Relaxed structures: YbVO4

Films of YbVO4 with (110) faces were cut to different thicknesses. Each has the bulk's composition, and bare surfaces. The in-plane lattice was held at the bulk's, and all atoms relaxed.

YbVO4 (I41/amd), spin-polarized, relaxed in PBEsol:
{"group": "I4_1/amd", "origin": 2, "cell": {"a": 7.048, "c": 6.198}, "sites": [["O", "16h", 0, 0.0633, 0.6998], ["V", "4a", 0, 0.25, 0.875], ["Yb", "4b", 0, 0.25, 0.375]]}

The (110) surface of YbVO4 (I41/amd), 4.9 Å film, spin-polarized, relaxed in PBEsol:
12
Lattice="5.8736 -0.0049 0 -2.5869 5.2732 0 0 0 17.3264" pbc="T T F"
O 4.539 1.183 6.411
O -1.252 4.085 6.411
V -1.293 2.637 7.27
Yb 2.937 -0.002 7.591
O 3.138 2.301 8.221
O 0.149 2.967 8.221
O 1.443 0.33 9.105
O 1.844 4.938 9.105
Yb 1.643 2.634 9.735
V 0 0 10.056
O 0.041 1.449 10.915
O 3.246 3.82 10.915

The (110) surface of YbVO4 (I41/amd), 7.4 Å film, spin-polarized, relaxed in PBEsol:
18
Lattice="5.8736 -0.0049 0 -2.5869 5.2732 0 0 0 19.7995" pbc="T T F"
O 4.535 1.179 6.434
O -1.248 4.09 6.434
V -1.293 2.637 7.31
Yb 2.937 -0.002 7.527
O 3.165 2.293 8.274
O 0.122 2.975 8.274
O 1.373 0.423 8.983
O 1.914 4.846 8.983
V 0 0 9.9
Yb 1.643 2.634 9.9
O -0.224 1.419 10.817
O 3.511 3.85 10.817
O 2.618 1.418 11.526
O 0.668 3.851 11.526
Yb -1.293 2.637 12.272
V 2.937 -0.002 12.49
O 4.222 0.677 13.365
O -0.935 4.591 13.365

The (110) surface of YbVO4 (I41/amd), 9.9 Å film, spin-polarized, relaxed in PBEsol:
24
Lattice="5.8736 -0.0049 0 -2.5869 5.2732 0 0 0 22.2727" pbc="T T F"
O 4.528 1.175 6.413
O -1.241 4.093 6.413
V -1.293 2.637 7.279
Yb 2.937 -0.002 7.54
O 3.159 2.306 8.241
O 0.128 2.962 8.241
O 1.384 0.416 8.997
O 1.903 4.852 8.997
Yb 1.643 2.634 9.841
V 0 0 9.924
O -0.204 1.406 10.85
O 3.491 3.862 10.85
O 2.733 1.404 11.423
O 0.554 3.865 11.423
V 2.937 -0.002 12.348
Yb -1.293 2.637 12.432
O 4.32 0.414 13.276
O -1.034 4.855 13.276
O 0.222 2.308 14.032
O 3.064 2.96 14.032
Yb 0 0 14.733
V 1.643 2.634 14.994
O 1.591 1.178 15.86
O 1.696 4.091 15.86
